Relaxed structures: YPt2Cu

In YPt2Cu, one Y atom in 8 was replaced by Er, Lu or Ta. All runs used one cell of 32 atoms, in which the atoms and the lattice relaxed.

YPt2Cu (I4/mmm), relaxed in HISS:
{"group": "I4/mmm", "cell": {"a": 4.136, "c": 7.909}, "sites": [["Cu", "2b", 0, 0, 0.5], ["Pt", "4d", 0, 0.5, 0.25], ["Y", "2a", 0, 0, 0]]}

YPt2Cu (I4/mmm), relaxed in HSE06:
{"group": "I4/mmm", "cell": {"a": 4.138, "c": 7.928}, "sites": [["Cu", "2b", 0, 0, 0.5], ["Pt", "4d", 0, 0.5, 0.25], ["Y", "2a", 0, 0, 0]]}

Lu substituting for Y in YPt2Cu (I4/mmm), 1 in 8, relaxed in r2SCAN:
{"group": "I4/mmm", "cell": {"a": 8.264, "c": 15.787}, "sites": [["Cu", "4d", 0, 0.5, 0.25], ["Cu", "4e", 0, 0, 0.2508], ["Cu", "8h", 0.2481, 0.2481, 0], ["Lu", "2a", 0, 0, 0], ["Pt", "16n", 0, 0.2479, 0.1238], ["Pt", "16n", 0, 0.2503, 0.3749], ["Y", "2b", 0, 0, 0.5], ["Y", "4c", 0, 0.5, 0], ["Y", "8f", 0.25, 0.25, 0.25]]}

Lu substituting for Y in YPt2Cu (I4/mmm), 1 in 8, relaxed in PBEsol:
{"group": "I4/mmm", "cell": {"a": 8.161, "c": 15.787}, "sites": [["Cu", "4d", 0, 0.5, 0.25], ["Cu", "4e", 0, 0, 0.2506], ["Cu", "8h", 0.2483, 0.2483, 0], ["Lu", "2a", 0, 0, 0], ["Pt", "16n", 0, 0.2483, 0.124], ["Pt", "16n", 0, 0.2503, 0.375], ["Y", "2b", 0, 0, 0.5], ["Y", "4c", 0, 0.5, 0], ["Y", "8f", 0.25, 0.25, 0.25]]}

Lu substituting for Y in YPt2Cu (I4/mmm), 1 in 8, relaxed in HISS:
{"group": "I4/mmm", "cell": {"a": 8.269, "c": 15.768}, "sites": [["Cu", "4d", 0, 0.5, 0.25], ["Cu", "4e", 0, 0, 0.2505], ["Cu", "8h", 0.2486, 0.2486, 0], ["Lu", "2a", 0, 0, 0], ["Pt", "16n", 0, 0.2483, 0.1241], ["Pt", "16n", 0, 0.2502, 0.375], ["Y", "2b", 0, 0, 0.5], ["Y", "4c", 0, 0.5, 0], ["Y", "8f", 0.25, 0.25, 0.25]]}

Lu substituting for Y in YPt2Cu (I4/mmm), 1 in 8, relaxed in HSE06:
{"group": "I4/mmm", "cell": {"a": 8.273, "c": 15.809}, "sites": [["Cu", "4d", 0, 0.5, 0.25], ["Cu", "4e", 0, 0, 0.2505], ["Cu", "8h", 0.2487, 0.2487, 0], ["Lu", "2a", 0, 0, 0], ["Pt", "16n", 0, 0.2484, 0.1241], ["Pt", "16n", 0, 0.2502, 0.375], ["Y", "2b", 0, 0, 0.5], ["Y", "4c", 0, 0.5, 0], ["Y", "8f", 0.25, 0.25, 0.25]]}

Ta substituting for Y in YPt2Cu (I4/mmm), 1 in 8, relaxed in r2SCAN:
{"group": "I4/mmm", "cell": {"a": 8.231, "c": 15.736}, "sites": [["Cu", "4d", 0, 0.5, 0.25], ["Cu", "4e", 0, 0, 0.255], ["Cu", "8h", 0.2441, 0.2441, 0], ["Pt", "16n", 0, 0.2428, 0.119], ["Pt", "16n", 0, 0.2521, 0.3751], ["Ta", "2a", 0, 0, 0], ["Y", "2b", 0, 0, 0.5], ["Y", "4c", 0, 0.5, 0], ["Y", "8f", 0.25, 0.25, 0.25]]}

Ta substituting for Y in YPt2Cu (I4/mmm), 1 in 8, relaxed in PBEsol:
{"group": "I4/mmm", "cell": {"a": 8.136, "c": 15.72}, "sites": [["Cu", "4d", 0, 0.5, 0.25], ["Cu", "4e", 0, 0, 0.2539], ["Cu", "8h", 0.2442, 0.2442, 0], ["Pt", "16n", 0, 0.2437, 0.1195], ["Pt", "16n", 0, 0.2519, 0.3751], ["Ta", "2a", 0, 0, 0], ["Y", "2b", 0, 0, 0.5], ["Y", "4c", 0, 0.5, 0], ["Y", "8f", 0.25, 0.25, 0.25]]}

Ta substituting for Y in YPt2Cu (I4/mmm), 1 in 8, relaxed in r2SCAN+SOC:
{"group": "I4/mmm", "cell": {"a": 8.201, "c": 15.806}, "sites": [["Cu", "4d", 0, 0.5, 0.25], ["Cu", "4e", 0, 0, 0.2551], ["Cu", "8h", 0.244, 0.244, 0], ["Pt", "16n", 0, 0.2429, 0.119], ["Pt", "16n", 0, 0.2519, 0.3751], ["Ta", "2a", 0, 0, 0], ["Y", "2b", 0, 0, 0.5], ["Y", "4c", 0, 0.5, 0], ["Y", "8f", 0.25, 0.25, 0.25]]}

Ta substituting for Y in YPt2Cu (I4/mmm), 1 in 8, relaxed in HISS:
{"group": "I4/mmm", "cell": {"a": 8.233, "c": 15.678}, "sites": [["Cu", "4d", 0, 0.5, 0.25], ["Cu", "4e", 0, 0, 0.2536], ["Cu", "8h", 0.2457, 0.2457, 0], ["Pt", "16n", 0, 0.2426, 0.1185], ["Pt", "16n", 0, 0.2519, 0.3751], ["Ta", "2a", 0, 0, 0], ["Y", "2b", 0, 0, 0.5], ["Y", "4c", 0, 0.5, 0], ["Y", "8f", 0.25, 0.25, 0.25]]}

Ta substituting for Y in YPt2Cu (I4/mmm), 1 in 8, relaxed in HSE06:
{"group": "I4/mmm", "cell": {"a": 8.243, "c": 15.714}, "sites": [["Cu", "4d", 0, 0.5, 0.25], ["Cu", "4e", 0, 0, 0.2538], ["Cu", "8h", 0.2454, 0.2454, 0], ["Pt", "16n", 0, 0.2427, 0.1187], ["Pt", "16n", 0, 0.252, 0.3751], ["Ta", "2a", 0, 0, 0], ["Y", "2b", 0, 0, 0.5], ["Y", "4c", 0, 0.5, 0], ["Y", "8f", 0.25, 0.25, 0.25]]}
